Relaxed structures: PtPd3Te8

The amount of S in PtPd3Te8 was varied, by putting it in place of one Te atom (site 4 of 4) in cells of 36 and 12 atoms. In each cell the atoms and the lattice relaxed.

PtPd3Te8 (P-3m1), relaxed in LDA (VASP):
{"group": "P-3m1", "cell": {"a": 4.021, "c": 20.204}, "sites": [["Pd", "1a", 0, 0, 0], ["Pd", "2c", 0, 0, 0.2493], ["Pt", "1b", 0, 0, 0.5], ["Te", "2d", "1/3", "2/3", 0.0667], ["Te", "2d", "1/3", "2/3", 0.315], ["Te", "2d", "1/3", "2/3", 0.5668], ["Te", "2d", "1/3", "2/3", 0.8177]]}

PtPd3Te8 (P-3m1), relaxed in r2SCAN+SOC (our DFT code):
{"group": "P-3m1", "cell": {"a": 4.063, "c": 21.241}, "sites": [["Pd", "1a", 0, 0, 0], ["Pd", "2c", 0, 0, 0.2474], ["Pt", "1b", 0, 0, 0.5], ["Te", "2d", "1/3", "2/3", 0.0651], ["Te", "2d", "1/3", "2/3", 0.3112], ["Te", "2d", "1/3", "2/3", 0.5641], ["Te", "2d", "1/3", "2/3", 0.818]]}

PtPd3Te8 (P-3m1), relaxed in HSE06 (our DFT code):
{"group": "P-3m1", "cell": {"a": 4.055, "c": 20.708}, "sites": [["Pd", "1a", 0, 0, 0], ["Pd", "2c", 0, 0, 0.2482], ["Pt", "1b", 0, 0, 0.5], ["Te", "2d", "1/3", "2/3", 0.0652], ["Te", "2d", "1/3", "2/3", 0.3122], ["Te", "2d", "1/3", "2/3", 0.5647], ["Te", "2d", "1/3", "2/3", 0.8174]]}

S substituting for Te (site 4 of 4) in PtPd3Te8 (P-3m1), 4.17% S, relaxed in r2SCAN (our DFT code):
{"group": "P31m", "cell": {"a": 6.994, "c": 21.232}, "sites": [["Pd", "3c", 0, 0.3333, 0.7509], ["Pd", "3c", 0, 0.3336, 0.0002], ["Pd", "3c", 0, 0.3354, 0.2497], ["Pt", "3c", 0, 0.3234, 0.498], ["S", "1a", 0, 0, 0.4472], ["Te", "1a", 0, 0, 0.1857], ["Te", "1a", 0, 0, 0.6864], ["Te", "1a", 0, 0, 0.9352], ["Te", "2b", "1/3", "2/3", 0.1836], ["Te", "2b", "1/3", "2/3", 0.4333], ["Te", "2b", "1/3", "2/3", 0.6863], ["Te", "2b", "1/3", "2/3", 0.9345], ["Te", "3c", 0, 0.6575, 0.5616], ["Te", "3c", 0, 0.6657, 0.0656], ["Te", "3c", 0, 0.6658, 0.8166], ["Te", "3c", 0, 0.6671, 0.3142]]}

S substituting for Te (site 4 of 4) in PtPd3Te8 (P-3m1), 4.17% S, relaxed in PBEsol (our DFT code):
{"group": "P31m", "cell": {"a": 6.955, "c": 20.4}, "sites": [["Pd", "3c", 0, 0.333, 0.7493], ["Pd", "3c", 0, 0.3336, 0.0003], ["Pd", "3c", 0, 0.3358, 0.251], ["Pt", "3c", 0, 0.3224, 0.4978], ["S", "1a", 0, 0, 0.4454], ["Te", "1a", 0, 0, 0.1852], ["Te", "1a", 0, 0, 0.6829], ["Te", "1a", 0, 0, 0.9335], ["Te", "2b", "1/3", "2/3", 0.1832], ["Te", "2b", "1/3", "2/3", 0.4317], ["Te", "2b", "1/3", "2/3", 0.6831], ["Te", "2b", "1/3", "2/3", 0.9328], ["Te", "3c", 0, 0.6571, 0.5638], ["Te", "3c", 0, 0.6657, 0.8169], ["Te", "3c", 0, 0.6659, 0.0673], ["Te", "3c", 0, 0.6679, 0.3174]]}

S substituting for Te (site 4 of 4) in PtPd3Te8 (P-3m1), 4.17% S, relaxed in r2SCAN+SOC (our DFT code):
{"group": "P31m", "cell": {"a": 6.985, "c": 21.422}, "sites": [["Pd", "3c", 0, 0.3333, 0.7511], ["Pd", "3c", 0, 0.3336, 0.0002], ["Pd", "3c", 0, 0.3354, 0.2494], ["Pt", "3c", 0, 0.3231, 0.4979], ["S", "1a", 0, 0, 0.4475], ["Te", "1a", 0, 0, 0.1855], ["Te", "1a", 0, 0, 0.687], ["Te", "1a", 0, 0, 0.9354], ["Te", "2b", "1/3", "2/3", 0.1836], ["Te", "2b", "1/3", "2/3", 0.4336], ["Te", "2b", "1/3", "2/3", 0.687], ["Te", "2b", "1/3", "2/3", 0.9347], ["Te", "3c", 0, 0.6575, 0.5612], ["Te", "3c", 0, 0.6659, 0.0654], ["Te", "3c", 0, 0.6659, 0.8167], ["Te", "3c", 0, 0.6674, 0.3137]]}

S substituting for Te (site 4 of 4) in PtPd3Te8 (P-3m1), 4.17% S, relaxed in HSE06 (our DFT code):
{"group": "P31m", "cell": {"a": 6.971, "c": 20.899}, "sites": [["Pd", "3c", 0, 0.3332, 0.7509], ["Pd", "3c", 0, 0.3335, 0], ["Pd", "3c", 0, 0.3352, 0.2492], ["Pt", "3c", 0, 0.3228, 0.4986], ["S", "1a", 0, 0, 0.4479], ["Te", "1a", 0, 0, 0.1853], ["Te", "1a", 0, 0, 0.6866], ["Te", "1a", 0, 0, 0.9349], ["Te", "2b", "1/3", "2/3", 0.1832], ["Te", "2b", "1/3", "2/3", 0.4338], ["Te", "2b", "1/3", "2/3", 0.6865], ["Te", "2b", "1/3", "2/3", 0.9343], ["Te", "3c", 0, 0.6568, 0.5624], ["Te", "3c", 0, 0.6655, 0.0653], ["Te", "3c", 0, 0.6657, 0.8166], ["Te", "3c", 0, 0.6669, 0.3136]]}

S substituting for Te (site 4 of 4) in PtPd3Te8 (P-3m1), 12.5% S, relaxed in r2SCAN (our DFT code):
12
Lattice="4.0084 0 0 -2.0042 3.4714 0 0 0 20.8328" pbc="T T T"
Pd 0 0 0.035
Te 0 2.314 1.432
Te 2.004 1.157 3.977
Pd 0 0 5.359
Te 0 2.314 6.737
S 2.004 1.157 9.116
Pt 0 0 10.223
Te 0 2.314 11.542
Te 2.004 1.157 14.168
Pd 0 0 15.56
Te 0 2.314 16.973
Te 2.004 1.157 19.459

S substituting for Te (site 4 of 4) in PtPd3Te8 (P-3m1), 12.5% S, relaxed in PBEsol (our DFT code):
12
Lattice="3.9871 0 0 -1.9935 3.4529 0 0 0 20.0102" pbc="T T T"
Pd 0 0 0.048
Te 0 2.302 1.424
Te 1.994 1.151 3.83
Pd 0 0 5.19
Te 0 2.302 6.556
S 1.994 1.151 8.709
Pt 0 0 9.782
Te 0 2.302 11.103
Te 1.994 1.151 13.535
Pd 0 0 14.908
Te 0 2.302 16.301
Te 1.994 1.151 18.67

S substituting for Te (site 4 of 4) in PtPd3Te8 (P-3m1), 12.5% S, relaxed in LDA (VASP):
12
Lattice="3.9659 0 0 -1.9829 3.4346 0 0 0 19.8786" pbc="T T T"
Pd 0 0 0.051
Te 0 2.29 1.419
Te 1.983 1.145 3.806
Pd 0 0 5.159
Te 0 2.29 6.521
S 1.983 1.145 8.639
Pt 0 0 9.712
Te 0 2.29 11.033
Te 1.983 1.145 13.441
Pd 0 0 14.808
Te 0 2.29 16.194
Te 1.983 1.145 18.549

S substituting for Te (site 4 of 4) in PtPd3Te8 (P-3m1), 12.5% S, relaxed in r2SCAN+SOC (our DFT code):
12
Lattice="4.0023 0 0 -2.0012 3.4661 0 0 0 21.0369" pbc="T T T"
Pd 0 0 0.036
Te 0 2.311 1.44
Te 2.001 1.155 4.021
Pd 0 0 5.413
Te 0 2.311 6.799
S 2.001 1.155 9.206
Pt 0 0 10.313
Te 0 2.311 11.639
Te 2.001 1.155 14.322
Pd 0 0 15.718
Te 0 2.311 17.139
Te 2.001 1.155 19.656

S substituting for Te (site 4 of 4) in PtPd3Te8 (P-3m1), 12.5% S, relaxed in HSE06 (our DFT code):
12
Lattice="3.9933 0 0 -1.9966 3.4583 0 0 0 20.5037" pbc="T T T"
Pd 0 0 0.03
Te 0 2.306 1.404
Te 1.997 1.153 3.915
Pd 0 0 5.271
Te 0 2.306 6.629
S 1.997 1.153 8.984
Pt 0 0 10.067
Te 0 2.306 11.376
Te 1.997 1.153 13.938
Pd 0 0 15.308
Te 0 2.306 16.699
Te 1.997 1.153 19.148
